Relaxed structures: NbS2

Superlattices of NbS2 and TaS2 were built with (0001) interfaces. Each has n planes of Nb and then n of Ta, and n was varied. Each stands free: its atoms and lattice relaxed, so the two kinds of layer share one in-plane lattice. The two pure crystals are given unstrained, in the same structure.

TaNbS4 (P-3m1), 1 + 1 superlattice, relaxed in r2SCAN+D3(BJ) (our DFT code):
{"group": "P-3m1", "cell": {"a": 3.366, "c": 11.802}, "sites": [["Nb", "1b", 0, 0, 0.5], ["S", "2d", "1/3", "2/3", 0.1284], ["S", "2d", "1/3", "2/3", 0.6295], ["Ta", "1a", 0, 0, 0]]}

TaNbS4 (P-3m1), 1 + 1 superlattice, relaxed in rVV10 (our DFT code):
{"group": "P-3m1", "cell": {"a": 3.408, "c": 11.88}, "sites": [["Nb", "1b", 0, 0, 0.5], ["S", "2d", "1/3", "2/3", 0.1296], ["S", "2d", "1/3", "2/3", 0.6305], ["Ta", "1a", 0, 0, 0]]}

TaNbS4 (P-3m1), 1 + 1 superlattice, relaxed in HSE06+D3(BJ) (our DFT code):
{"group": "P-3m1", "cell": {"a": 3.298, "c": 11.361}, "sites": [["Nb", "1b", 0, 0, 0.5], ["S", "2d", "1/3", "2/3", 0.1352], ["S", "2d", "1/3", "2/3", 0.6356], ["Ta", "1a", 0, 0, 0]]}

TaNbS4 (P-3m1), 1 + 1 superlattice, relaxed in LDA (SIESTA):
{"group": "P-3m1", "cell": {"a": 3.296, "c": 11.323}, "sites": [["Nb", "1b", 0, 0, 0.5], ["S", "2d", "1/3", "2/3", 0.1356], ["S", "2d", "1/3", "2/3", 0.637], ["Ta", "1a", 0, 0, 0]]}

TaNbS4 (P-3m1), 2 + 2 superlattice, relaxed in r2SCAN+D3(BJ) (our DFT code):
{"group": "P-3m1", "cell": {"a": 3.367, "c": 23.659}, "sites": [["Nb", "2c", 0, 0, 0.3754], ["S", "2d", "1/3", "2/3", 0.1895], ["S", "2d", "1/3", "2/3", 0.44], ["S", "2d", "1/3", "2/3", 0.6892], ["S", "2d", "1/3", "2/3", 0.9386], ["Ta", "2c", 0, 0, 0.1255]]}

TaNbS4 (P-3m1), 2 + 2 superlattice, relaxed in rVV10 (our DFT code):
{"group": "P-3m1", "cell": {"a": 3.408, "c": 23.806}, "sites": [["Nb", "2c", 0, 0, 0.3754], ["S", "2d", "1/3", "2/3", 0.19], ["S", "2d", "1/3", "2/3", 0.4404], ["S", "2d", "1/3", "2/3", 0.6898], ["S", "2d", "1/3", "2/3", 0.9394], ["Ta", "2c", 0, 0, 0.1254]]}

TaNbS4 (P-3m1), 2 + 2 superlattice, relaxed in HSE06+D3(BJ) (our DFT code):
{"group": "P-3m1", "cell": {"a": 3.297, "c": 22.755}, "sites": [["Nb", "2c", 0, 0, 0.3755], ["S", "2d", "1/3", "2/3", 0.193], ["S", "2d", "1/3", "2/3", 0.4432], ["S", "2d", "1/3", "2/3", 0.6922], ["S", "2d", "1/3", "2/3", 0.942], ["Ta", "2c", 0, 0, 0.1255]]}

TaNbS4 (P-3m1), 2 + 2 superlattice, relaxed in LDA (SIESTA):
{"group": "P-3m1", "cell": {"a": 3.295, "c": 22.704}, "sites": [["Nb", "2c", 0, 0, 0.3749], ["S", "2d", "1/3", "2/3", 0.1925], ["S", "2d", "1/3", "2/3", 0.4433], ["S", "2d", "1/3", "2/3", 0.6935], ["S", "2d", "1/3", "2/3", 0.9428], ["Ta", "2c", 0, 0, 0.1249]]}

TaS2 (P-3m1), relaxed in LDA (SIESTA):
{"group": "P-3m1", "cell": {"a": 3.293, "c": 5.665}, "sites": [["S", "2d", "1/3", "2/3", 0.2711], ["Ta", "1a", 0, 0, 0]]}
